Relaxed structures: YZn2Ga

Films of YZn2Ga with (10-10) faces were cut to different thicknesses. Each has the bulk's composition, and bare surfaces. Indices refer to the conventional cell of the ordered crystal (P63/mmc). The in-plane lattice was held at the bulk's, and all atoms relaxed.

YZn2Ga (P63/mmc), relaxed in PBEsol:
{"group": "P6_3/mmc", "cell": {"a": 4.287, "c": 9.056}, "sites": [["Ga", "2a", 0, 0, 0], ["Y", "2c", "1/3", "2/3", 0.25], ["Zn", "4f", "1/3", "2/3", 0.589]]}

YZn2Ga (P63/mmc), relaxed in r2SCAN+D3(BJ)-ATM:
{"group": "P6_3/mmc", "cell": {"a": 4.283, "c": 9.184}, "sites": [["Ga", "2a", 0, 0, 0], ["Y", "2c", "1/3", "2/3", 0.25], ["Zn", "4f", "1/3", "2/3", 0.5872]]}

The (10-10) surface of YZn2Ga (P63/mmc), 3.7 Å film, relaxed in r2SCAN:
8
Lattice="4.2977 0 0 0 9.2491 0 0 0 15.4735" pbc="T T F"
Zn 0 5.484 6.207
Zn 0 8.39 6.207
Y 0 2.312 6.912
Ga 2.149 0 7.737
Ga 2.149 4.625 7.737
Y 0 6.937 8.562
Zn 0 0.859 9.266
Zn 0 3.765 9.266

The (10-10) surface of YZn2Ga (P63/mmc), 3.7 Å film, relaxed in PBEsol:
8
Lattice="4.287 0 0 0 9.0556 0 0 0 15.4735" pbc="T T F"
Zn 0 5.366 6.216
Zn 0 8.217 6.216
Y 0 2.264 6.892
Ga 2.144 0 7.737
Ga 2.144 4.528 7.737
Y 0 6.792 8.581
Zn 0 0.839 9.257
Zn 0 3.689 9.257

The (10-10) surface of YZn2Ga (P63/mmc), 3.7 Å film, relaxed in r2SCAN+D3(BJ)-ATM:
8
Lattice="4.2831 0 0 0 9.1844 0 0 0 15.4735" pbc="T T F"
Zn 0 5.453 6.209
Zn 0 8.323 6.209
Y 0 2.296 6.9
Ga 2.142 0 7.737
Ga 2.142 4.592 7.737
Y 0 6.888 8.574
Zn 0 0.861 9.265
Zn 0 3.731 9.265

The (10-10) surface of YZn2Ga (P63/mmc), 7.4 Å film, relaxed in r2SCAN:
16
Lattice="4.2977 0 0 0 9.2491 0 0 0 19.1838" pbc="T T F"
Zn 0 5.609 6.582
Zn 0 8.264 6.582
Y 0 2.312 6.839
Ga 2.149 0.198 7.54
Ga 2.149 4.427 7.54
Zn 0 0.658 9.143
Zn 0 3.967 9.143
Y 0 6.937 9.12
Zn 2.149 5.282 10.041
Zn 2.149 8.591 10.041
Y 2.149 2.312 10.064
Ga 0 4.822 11.644
Ga 0 9.051 11.644
Y 2.149 6.937 12.345
Zn 2.149 0.985 12.601
Zn 2.149 3.64 12.601

The (10-10) surface of YZn2Ga (P63/mmc), 7.4 Å film, relaxed in PBEsol:
16
Lattice="4.287 0 0 0 9.0556 0 0 0 19.1838" pbc="T T F"
Zn 0 5.468 6.512
Zn 0 8.116 6.512
Y 0 2.264 6.827
Ga 2.144 0.197 7.559
Ga 2.144 4.331 7.559
Y 0 6.792 9.026
Zn 0 0.696 9.161
Zn 0 3.832 9.161
Zn 2.144 5.224 10.023
Zn 2.144 8.36 10.023
Y 2.144 2.264 10.157
Ga 0 4.725 11.625
Ga 0 8.858 11.625
Y 2.144 6.792 12.357
Zn 2.144 0.94 12.672
Zn 2.144 3.588 12.672

The (10-10) surface of YZn2Ga (P63/mmc), 7.4 Å film, relaxed in r2SCAN+D3(BJ)-ATM:
16
Lattice="4.2831 0 0 0 9.1844 0 0 0 19.1838" pbc="T T F"
Zn 0 5.567 6.563
Zn 0 8.209 6.563
Y 0 2.296 6.834
Ga 2.142 0.191 7.551
Ga 2.142 4.401 7.551
Zn 0 0.668 9.146
Zn 0 3.925 9.146
Y 0 6.888 9.092
Zn 2.142 5.26 10.038
Zn 2.142 8.517 10.038
Y 2.142 2.296 10.092
Ga 0 4.783 11.633
Ga 0 8.993 11.633
Y 2.142 6.888 12.35
Zn 2.142 0.975 12.621
Zn 2.142 3.617 12.621

The (10-10) surface of YZn2Ga (P63/mmc), 11.1 Å film, relaxed in r2SCAN:
24
Lattice="4.2977 0 0 0 9.2491 0 0 0 22.8941" pbc="T T F"
Zn 0 5.61 6.522
Zn 0 8.264 6.522
Y 0 2.312 6.72
Ga 2.149 0.222 7.552
Ga 2.149 4.402 7.552
Zn 0 0.777 9.044
Zn 0 3.848 9.044
Y 0 6.937 9.077
Zn 2.149 5.317 10.049
Zn 2.149 8.557 10.049
Y 2.149 2.312 10.357
Ga 0 0 11.447
Ga 0 4.625 11.447
Y 2.149 6.937 12.537
Zn 2.149 0.692 12.845
Zn 2.149 3.933 12.845
Y 0 2.312 13.817
Zn 0 5.402 13.85
Zn 0 8.472 13.85
Ga 2.149 4.847 15.342
Ga 2.149 9.027 15.342
Y 0 6.937 16.174
Zn 0 0.985 16.372
Zn 0 3.639 16.372

The (10-10) surface of YZn2Ga (P63/mmc), 11.1 Å film, relaxed in PBEsol:
24
Lattice="4.287 0 0 0 9.0556 0 0 0 22.8941" pbc="T T F"
Zn 0 5.47 6.512
Zn 0 8.113 6.512
Y 0 2.264 6.676
Ga 2.144 0.25 7.533
Ga 2.144 4.278 7.533
Zn 0 0.84 9.057
Zn 0 3.687 9.057
Y 0 6.792 9.07
Zn 2.144 5.186 9.993
Zn 2.144 8.397 9.993
Y 2.144 2.264 10.471
Ga 0 0 11.447
Ga 0 4.528 11.447
Y 2.144 6.792 12.423
Zn 2.144 0.658 12.901
Zn 2.144 3.87 12.901
Y 0 2.264 13.824
Zn 0 5.368 13.837
Zn 0 8.215 13.837
Ga 2.144 4.778 15.361
Ga 2.144 8.806 15.361
Y 0 6.792 16.218
Zn 0 0.942 16.382
Zn 0 3.585 16.382

The (10-10) surface of YZn2Ga (P63/mmc), 11.1 Å film, relaxed in r2SCAN+D3(BJ)-ATM:
24
Lattice="4.2831 0 0 0 9.1844 0 0 0 22.8941" pbc="T T F"
Zn 0 5.567 6.521
Zn 0 8.209 6.521
Y 0 2.296 6.713
Ga 2.142 0.218 7.56
Ga 2.142 4.374 7.56
Zn 0 0.789 9.049
Zn 0 3.803 9.049
Y 0 6.888 9.073
Zn 2.142 5.28 10.046
Zn 2.142 8.496 10.046
Y 2.142 2.296 10.378
Ga 0 0 11.447
Ga 0 4.592 11.447
Y 2.142 6.888 12.516
Zn 2.142 0.688 12.848
Zn 2.142 3.904 12.848
Y 0 2.296 13.821
Zn 0 5.381 13.845
Zn 0 8.396 13.845
Ga 2.142 4.81 15.334
Ga 2.142 8.967 15.334
Y 0 6.888 16.181
Zn 0 0.975 16.373
Zn 0 3.617 16.373
